Crystal record: Ta2NbMoP4 (P3m1)

Ta2NbMoP4 was derived from Ta2WMoP4 (P3m1; itself made from MoP by substitution) by replacing W by Nb.

We optimised the atoms and lattice with plane-wave r2SCAN in VASP, keeping the symmetry. For comparison we relaxed it with PBEsol (GPAW) and the machine-learned potential PET-OMat-S.

Computing times, on virtual CPUs of a shared Intel Xeon server
Method | k-points | One run
r2SCAN (VASP) | 13×13×3 | not given
r2SCAN (GPAW) | 13×13×3 | 2.6 min on 6 CPUs
PBEsol (GPAW) | 13×13×3 | 2.6 min on 2 CPUs
rSCAN (VASP) | 13×13×3 | not given
PET-OMat-S | n/a | under 1 s on 1 CPU
One run is the wall time to compute the 8-atom cell from scratch, at fixed geometry with those k-points, plus any analysis of its bands, orbitals and charges, which differs between methods.

The formation energy's elemental references include orthorhombic P. The density of states is a broadened average over interpolated bands, and can be 20% or more from the value at the Fermi level itself.

Property | Method and value
Formation energy (eV/atom) | r2SCAN gives −0.938, PBEsol gives −0.967, PET-OMat-S gives −0.864
Volume per atom (Å³) | r2SCAN gives 15.49, PBEsol gives 15.18, PET-OMat-S gives 15.62
Bulk modulus (GPa) | PET-OMat-S gives 195
Density of states at E_F (states/eV per atom) | r2SCAN gives 0.30, PBEsol gives 0.32

It has no band gap in r2SCAN, and the states at the Fermi level are mainly Mo d, Ta d and Nb d.

At 0 K, PET-OMat-S finds no imaginary vibration in a supercell of 32 atoms.

The crystal is trigonal (P3m1). Its primitive cell in JSON:
{"lattice_angstrom": [[1.6516, -2.8607, 0.0], [-3.3032, 0.0, 0.0], [0.0, 0.0, -13.113]], "species": ["P", "P", "P", "P", "Mo", "Ta", "Ta", "Nb"], "fractional": [[0.3333, 0.6667, 0.877], [0.3333, 0.6667, 0.6233], [0.3333, 0.6667, 0.3696], [0.3333, 0.6667, 0.1301], [0.0, 0.0, 0.2498], [0.0, 0.0, 0.0037], [0.0, 0.0, 0.7502], [0.0, 0.0, 0.4962]]}